NaSbO2 (R-3m)

This crystal was built from CuSbO2 (R-3m; itself made from NiO by substitution) by replacing Cu by Na.

Method
VASP relaxed the cell in PBE, with PBE PAW potentials (O, Na_pv, Sb), a 520 eV cutoff, Gaussian smearing of 0.1 eV. That geometry also served for r2SCAN (VASP). A copy was also relaxed with the machine-learned potential MACE-MPA-0.

Computing times, on virtual CPUs of a shared server
Method | k-points | One run
PBE (VASP) | 13×13×13 | 4 min on 1 CPU
r2SCAN (VASP) | 13×13×13 | 12 min on 4 CPUs
MACE-MPA-0 | n/a | under 1 s on 1 CPU
One run is the wall time to compute the 4-atom cell from scratch, at fixed geometry with those k-points, plus any analysis of its bands, orbitals and charges, which differs between methods.

A machine-learned potential finds that this structure, once disturbed, distorts and gains at least 212 meV per atom.

Structure
The crystal is trigonal (R-3m). Its primitive cell in POSCAR format:
NaSbO2
1.0
-3.4559 0 0
1.7279 -2.9929 0
1.7279 0.9976 5.6798
O Na Sb
2 1 1
Direct
0.5155 0.7577 0.2732
0.4845 0.2423 0.7268
0 0 0
0 0.5 0.5

Na has 6 O at 2.53 Å; Sb has 6 O at 2.37 Å.

Properties
Band gap (eV): PBE gives 0.25, r2SCAN gives 0.45
Formation energy (eV/atom): PBE gives −1.232, MACE-MPA-0 gives −1.362
Volume per atom (Å³): PBE gives 14.69, MACE-MPA-0 gives 14.87
Bulk modulus (GPa): MACE-MPA-0 gives 61

Stability
At 0 K, MACE-MPA-0 finds it unstable, with imaginary vibration at the zone centre (down to 170i cm⁻¹).